Crystal record: Ti2VSi6 (C222)

The starting structure is a calculated one from the Alexandria database (agm005824624).

Our DFT code relaxed the cell in r2SCAN, with our DFT code's soft PAW datasets, plane waves to 500 eV, Gaussian smearing of 0.1 eV. A copy was also relaxed with PBEsol (our DFT code).

Computing times, on virtual CPUs of a shared AMD EPYC server
Method | k-points | One run
r2SCAN (our DFT code) | 7×7×5 | 45 s on 1 CPU
PBEsol (our DFT code) | 7×7×5 | 26 s on 1 CPU
OFR2 (VASP) | 7×7×5 | not given
LAK (VASP) | 7×7×5 | not given
HSE06 (our DFT code) | 7×7×5 | 69 s on 4 CPUs
PBEsol+DMFT (w2dynamics) | 8×8×6 | not given
One run is the wall time to compute the 9-atom cell from scratch, at fixed geometry with those k-points, plus any analysis of its bands, orbitals and charges, which differs between methods. DMFT's k-points and times are for primitive cells, which can have fewer atoms, and one run covers its bands and all the iterations of its loop.

The resistivity is only the part that phonons cause in a perfect, ordered crystal, by the Boltzmann equation with harmonic phonons and no thermal expansion. In tests, half of 74 compounds measured 1.1 to 2 times r2SCAN's value, or 1.2 to 2.1 times PBEsol's, in part from their defects. A quarter measured more, carbides often several times as much, and a few about a third less than was computed. The mean over directions is the inverse of the mean conductivity, and is near a polycrystal's value.

The crystal is orthorhombic (C222). Its primitive cell in extended XYZ format, in Å:
9
Lattice="2.3176 -4.0359 0 2.3176 4.0359 0 0 0 6.4723" pbc="T T T"
Si 2.318 -1.325 0
Si 2.318 1.325 0
Si 3.442 -0.638 2.134
Si 1.193 0.638 2.134
Si 3.442 0.638 4.338
Si 1.193 -0.638 4.338
Ti 1.159 2.018 4.309
Ti 1.159 -2.018 2.163
V 0 0 0

At 0 K, r2SCAN finds no imaginary vibration in a supercell of 162 atoms.

Property | r2SCAN | PBEsol
Formation energy (eV/atom) | −0.496 | −0.636
Volume per atom (Å³) | 13.45 | 13.33
Resistivity from phonons at 300 K (mean over directions), in μΩ cm | 14.0 | 13.6
Bulk modulus (GPa) | n/a | 165

It has no band gap in r2SCAN, and the states at the Fermi level are mainly Ti d, V d and Si p. It has none in HSE06 either. Dynamical mean-field theory (PBEsol+DMFT in w2dynamics; U = 3.7 eV and J = 0.57 eV on Ti d; U = 4.9 eV and J = 0.64 eV on V d) describes the paramagnet at 600 K. Such results depend on U and J. The paramagnet is a Fermi liquid. It has a mass enhancement of 1.1 and no large unscreened d moment.